Relaxed structures: Ag3SBr

The amount of Se in Ag3SBr was varied, by putting it in place of one Br atom in cells of 35 and 20 atoms. In each cell the atoms and the lattice relaxed.

Se substituting for Br in Ag3SBr (R3), 14.3% Se, relaxed in r2SCAN (VASP):
{"group": "R3", "cell": {"a": 17.881, "c": 8.413}, "sites": [["Ag", "9b", 0.0034, 0.2936, 0.6187], ["Ag", "9b", 0.0368, 0.1068, 0.2607], ["Ag", "9b", 0.0835, 0.9092, 0.9425], ["Ag", "9b", 0.0885, 0.735, 0.0118], ["Ag", "9b", 0.1237, 0.0204, 0.6624], ["Ag", "9b", 0.1642, 0.8016, 0.3454], ["Ag", "9b", 0.1673, 0.7489, 0.6872], ["Br", "9b", 0.0513, 0.8152, 0.6626], ["Br", "9b", 0.142, 0.4242, 0.9945], ["S", "3a", 0, 0, 0.5052], ["S", "9b", 0.0472, 0.8109, 0.2025], ["S", "9b", 0.1397, 0.431, 0.5284], ["Se", "3a", 0, 0, 0.9927]]}

Se substituting for Br in Ag3SBr (R3), 14.3% Se, relaxed in PBEsol (VASP):
{"group": "R3", "cell": {"a": 17.546, "c": 8.259}, "sites": [["Ag", "9b", 0.0354, 0.1061, 0.2634], ["Ag", "9b", 0.0455, 0.3782, 0.2794], ["Ag", "9b", 0.086, 0.9087, 0.9491], ["Ag", "9b", 0.0909, 0.7421, 0.0076], ["Ag", "9b", 0.1237, 0.0137, 0.6632], ["Ag", "9b", 0.1621, 0.7443, 0.683], ["Ag", "9b", 0.166, 0.7946, 0.3399], ["Br", "9b", 0.0537, 0.8179, 0.66], ["Br", "9b", 0.1409, 0.4224, 0.9873], ["S", "3a", 0, 0, 0.5102], ["S", "9b", 0.0473, 0.811, 0.2138], ["S", "9b", 0.1383, 0.429, 0.5365], ["Se", "3a", 0, 0, 0.9881]]}

Se substituting for Br in Ag3SBr (R3), 25% Se, relaxed in r2SCAN (VASP):
{"group": "R3", "cell": {"a": 13.458, "c": 8.48}, "sites": [["Ag", "9b", 0.0024, 0.2805, 0.0351], ["Ag", "9b", 0.0864, 0.1746, 0.67], ["Ag", "9b", 0.1286, 0.1206, 0.2672], ["Ag", "9b", 0.1629, 0.7143, 0.6108], ["Br", "9b", 0.1673, 0.335, 0.3333], ["S", "3a", 0, 0, 0.5127], ["S", "9b", 0.0032, 0.5067, 0.531], ["Se", "3a", 0, 0, 0.0013]]}

Se substituting for Br in Ag3SBr (R3), 25% Se, relaxed in PBEsol (VASP):
{"group": "R3", "cell": {"a": 13.207, "c": 8.329}, "sites": [["Ag", "9b", 0.0467, 0.3782, 0.7024], ["Ag", "9b", 0.086, 0.9127, 0.6763], ["Ag", "9b", 0.1261, 0.1206, 0.2593], ["Ag", "9b", 0.1622, 0.7209, 0.6119], ["Br", "9b", 0.1668, 0.8313, 0.3279], ["S", "3a", 0, 0, 0.5115], ["S", "9b", 0.0044, 0.5089, 0.5405], ["Se", "3a", 0, 0, 0.9897]]}
